Relaxed structures: NbMoAs2

In NbMoAs2, a fraction x of the Mo atoms was replaced by Ta. Every composition used one cell of 8 atoms with 2 of these sites, and the atoms and the lattice relaxed.

NbMoAs2 (Pc), relaxed in r2SCAN (our DFT code):
{"group": "Pc", "cell": {"a": 4.826, "b": 4.826, "c": 6.271, "beta": 112.73}, "sites": [["As", "2a", 0.4159, 0.3768, 0.3352], ["As", "2a", 0.919, 0.1289, 0.8352], ["Mo", "2a", 0.9989, 0.3726, 0.4974], ["Nb", "2a", 0.4982, 0.1244, 0.9963]]}

NbMoAs2 (Pc), relaxed in PBEsol (our DFT code):
{"group": "Pc", "cell": {"a": 4.8, "b": 4.799, "c": 6.202, "beta": 112.89}, "sites": [["As", "2a", 0.416, 0.3769, 0.3354], ["As", "2a", 0.9193, 0.1292, 0.8358], ["Mo", "2a", 0.9983, 0.3722, 0.4968], ["Nb", "2a", 0.4984, 0.1242, 0.996]]}

NbMoAs2 (Pc), relaxed in optPBE-vdW (VASP):
{"group": "Pc", "cell": {"a": 4.875, "b": 4.875, "c": 6.316, "beta": 112.82}, "sites": [["As", "2a", 0.4162, 0.3767, 0.3353], ["As", "2a", 0.9189, 0.129, 0.8354], ["Mo", "2a", 0.9987, 0.3722, 0.4971], ["Nb", "2a", 0.4982, 0.1243, 0.9962]]}

NbMoAs2 (Pc), relaxed in r2SCAN+SOC (our DFT code):
{"group": "Pc", "cell": {"a": 4.827, "b": 4.826, "c": 6.271, "beta": 112.74}, "sites": [["As", "2a", 0.416, 0.3768, 0.3352], ["As", "2a", 0.919, 0.129, 0.8352], ["Mo", "2a", 0.9988, 0.3725, 0.4973], ["Nb", "2a", 0.4982, 0.1244, 0.9963]]}

NbMoAs2 (Pc), relaxed in HISS (our DFT code):
{"group": "Pc", "cell": {"a": 4.787, "b": 4.786, "c": 6.174, "beta": 112.89}, "sites": [["As", "2a", 0.4162, 0.3767, 0.336], ["As", "2a", 0.9194, 0.1288, 0.8359], ["Mo", "2a", 0.9988, 0.3733, 0.4967], ["Nb", "2a", 0.4975, 0.1244, 0.9953]]}

NbMoAs2 (Pc), relaxed in HSE06 (our DFT code):
{"group": "Pc", "cell": {"a": 4.803, "b": 4.803, "c": 6.201, "beta": 112.87}, "sites": [["As", "2a", 0.4162, 0.3769, 0.3358], ["As", "2a", 0.9194, 0.129, 0.8358], ["Mo", "2a", 0.9986, 0.3729, 0.4969], ["Nb", "2a", 0.4978, 0.1243, 0.9955]]}

TaNb2MoAs4 (P1), relaxed in PBEsol (our DFT code):
8
Lattice="-4.8331 0.0004 0.0221 0.0221 0.0007 -4.8329 2.4171 -5.74 -0.0103" pbc="T T T"
As 0.027 -4.783 -4.822
Mo -3.604 -2.854 -3.61
As -1.186 -1.936 -3.618
Nb 0.018 -5.727 -2.416
As -2.41 -4.782 -2.414
Nb -1.205 -2.843 -1.2
As -3.623 -1.93 -1.192
Ta 2.409 -5.723 -0.01

TaNb2MoAs4 (P1), relaxed in optPBE-vdW (VASP):
8
Lattice="-4.908 0.0002 0.0221 0.022 0.0007 -4.9078 2.4543 -5.8476 -0.0103" pbc="T T T"
As 0.025 -4.872 -4.898
Mo -3.661 -2.91 -3.667
As -1.205 -1.97 -3.674
Nb 0.02 -5.837 -2.454
As -2.446 -4.871 -2.451
Nb -1.224 -2.896 -1.218
As -3.68 -1.964 -1.21
Ta 2.444 -5.833 -0.01

TaNb2MoAs4 (P1), relaxed in r2SCAN+SOC (our DFT code):
8
Lattice="-4.8572 0.0003 0.0198 0.0198 0.0007 -4.8569 2.429 -5.8131 -0.0091" pbc="T T T"
As 0.024 -4.841 -4.846
Mo -3.624 -2.895 -3.63
As -1.192 -1.957 -3.638
Nb 0.019 -5.804 -2.428
As -2.423 -4.84 -2.428
Nb -1.213 -2.881 -1.207
As -3.643 -1.95 -1.198
Ta 2.419 -5.799 -0.009

TaNb2MoAs4 (P1), relaxed in HSE06 (our DFT code):
8
Lattice="-4.8376 0.0005 0.0225 0.0225 0.0007 -4.8373 2.4195 -5.7543 -0.0105" pbc="T T T"
As 0.027 -4.791 -4.826
Mo -3.608 -2.865 -3.613
As -1.188 -1.944 -3.621
Nb 0.022 -5.741 -2.42
As -2.412 -4.79 -2.417
Nb -1.206 -2.848 -1.201
As -3.626 -1.936 -1.193
Ta 2.409 -5.738 -0.01

TaNbAs2 (Pc), relaxed in PBEsol (our DFT code):
{"group": "Pc", "cell": {"a": 4.857, "b": 4.857, "c": 6.279, "beta": 112.74}, "sites": [["As", "2a", 0.416, 0.3749, 0.3342], ["As", "2a", 0.9183, 0.1248, 0.8343], ["Nb", "2a", 0.5003, 0.1253, 0.9984], ["Ta", "2a", 0.9974, 0.3754, 0.497]]}

TaNbAs2 (Pc), relaxed in optPBE-vdW (VASP):
{"group": "Pc", "cell": {"a": 4.93, "b": 4.931, "c": 6.393, "beta": 112.67}, "sites": [["As", "2a", 0.4158, 0.3749, 0.3339], ["As", "2a", 0.9181, 0.1249, 0.834], ["Nb", "2a", 0.5006, 0.1253, 0.9988], ["Ta", "2a", 0.9975, 0.3754, 0.4973]]}

TaNbAs2 (Pc), relaxed in HISS (our DFT code):
{"group": "Pc", "cell": {"a": 4.843, "b": 4.843, "c": 6.296, "beta": 112.62}, "sites": [["As", "2a", 0.4158, 0.3748, 0.3336], ["As", "2a", 0.9179, 0.1248, 0.8337], ["Nb", "2a", 0.5008, 0.1254, 0.9991], ["Ta", "2a", 0.9976, 0.3754, 0.4976]]}

TaNbAs2 (Pc), relaxed in HSE06 (our DFT code):
{"group": "Pc", "cell": {"a": 4.862, "b": 4.862, "c": 6.311, "beta": 112.65}, "sites": [["As", "2a", 0.4159, 0.3748, 0.3338], ["As", "2a", 0.9179, 0.1248, 0.8339], ["Nb", "2a", 0.5006, 0.1254, 0.9989], ["Ta", "2a", 0.9976, 0.3754, 0.4974]]}
